Magnetic moments of Mg3MnAl9Si5 (P-62m)

The starting structure is that of Mg3FeAl9Si5 (P-62m), with Fe replaced by Mn.

Method
VASP relaxed the atoms and the lattice in PBE, with PBE PAW potentials (Mg, Al, Si, Mn_pv), a 520 eV cutoff, Gaussian smearing of 0.1 eV and 5×5×4 k-points along the computed cell's own vectors. The spins are collinear and spin–orbit coupling is left out, so no moment has an orbital part. An atom's moment is the part within a sphere round it, so the atoms' moments needn't add up to the cell's.

Computing times, on virtual CPUs of a shared Intel Xeon server
Method | k-points | Work | Runs | Total CPU time
PBE (VASP) | 5×5×4 | 1 cell of 18 atoms, relaxed | 3 | 15 min
A total includes any relaxation, mostly from another method's geometry, and further runs for band edges, spin states, other properties or references, whose cells and meshes can differ.

The PBE formation energy is against the pure elements, each relaxed by the same method, and has no fitted corrections. In a test on known compounds, such values lay typically 0.05 eV per atom from measured enthalpies, and over 0.18 in one case of ten. It doesn't show whether the crystal is stable against other compounds.

Results
Net spin moment of the 18-atom cell: PBE gives 0.00 μB
Formation energy: PBE gives −0.089 eV/atom
Volume: PBE gives 16.84 Å³ per atom

In PBE the state given has no atom with a moment of 0.1 μB or more, and no gap or one of under 0.1 eV. Its spins started with sizes of 4 μB on Mn. The crystal was relaxed from a start with parallel spins. No antiparallel start was tried, and one might keep its moments. The relaxation kept the symmetry of the atoms and their starting spins. Any distortions of under 0.02 Å were then averaged out.

Structure
The crystal is hexagonal, P-62m (No. 189), with a = 6.674 Å, c = 7.859 Å. These and the sites are of the conventional cell, and the computed one has 18 atoms.

Element | Site | Position | Spin moment in PBE (μB)
Mg | 3g | 0, 0.4170, 1/2 | 0.00
Al | 3f | 0, 0.3727, 0 | 0.00
Al | 6i | 0, 0.7493, 0.2222 | 0.00
Si | 4h | 1/3, 2/3, 0.2394 | 0.00
Si | 1b | 0, 0, 1/2 | 0.00
Mn | 1a | 0, 0, 0 | 0.00